Cs3RbAs4H4 (P1)

This crystal was derived from CsAsH (C2/m) by replacing 25% of the Cs by Rb in an ordered pattern.

Method
Our DFT code relaxed the cell in HSE06, with our DFT code's soft PAW datasets, plane waves to 420 eV, Gaussian smearing of 0.02 eV, and energies, forces and stresses corrected to twice the k-points along each axis by r2SCAN's change. A copy was also relaxed with r2SCAN (our DFT code).

Computing times, on virtual CPUs of a shared AMD EPYC server
Method | k-points | One run
HSE06 (our DFT code) | 3×3×3 | 85 s on 2 CPUs
r2SCAN (our DFT code) | 4×4×4 | 2.3 min on 1 CPU
r2SCAN+D4 (our DFT code) | 4×4×4 | 72 s on 1 CPU
TASK (GPAW) | 4×4×4 | not given
SOGGA11-X (VASP) | 3×2×2 | not given
One run is the wall time to compute the 12-atom cell from scratch, at fixed geometry with those k-points, plus any analysis of its bands, orbitals and charges, which differs between methods. Semilocal runs correct the energies, forces and stresses of HSE06 (our DFT code) for a coarse k-mesh, and a single run's time leaves them out.

The HSE06 k-mesh is coarse, which can put its gap about 0.05 eV off.

Properties
Property | Method and value
Band gap (eV) | HSE06 gives 1.14, r2SCAN gives 0.81
Formation energy (eV/atom) | HSE06 gives −0.342, r2SCAN gives −0.406
Volume per atom (Å³) | HSE06 gives 29.75, r2SCAN gives 28.92
Harmonic-mean electron mass (m_e) | r2SCAN gives 0.463

In HSE06 the gap is indirect. SOGGA11-X typically makes a semiconductor's gap 1.6 eV too wide. The hybrid SOGGA11-X in the program VASP disagrees on the band gap, giving 2.57 eV. TASK in the program GPAW disagrees on the harmonic-mean electron mass, giving 0.819 m_e. The machine-learned potential SevenNet-l3i5 has no result, as it relaxes the crystal to another structure.

Stability
At 0 K, HSE06 finds no imaginary vibration at the zone centre.

Structure
The crystal is triclinic (P1). Its primitive cell in extended XYZ format, in Å:
12
Lattice="6.1687 -2.8054 0.0658 0.0503 5.6136 5.145 0.0434 -5.6231 5.1555" pbc="T T T"
H 4.268 0.032 4.977
H 4.207 -5.648 5.025
H 2.016 -2.862 5.422
H 2.061 2.848 5.397
As 5.306 -5.637 6.108
As 5.352 0.019 6.072
As 0.984 2.838 4.292
As 0.938 -2.851 4.318
Rb 1.511 -0.002 1.365
Cs 1.658 -0.001 6.603
Cs 4.648 -2.813 8.861
Cs 4.626 -2.811 3.757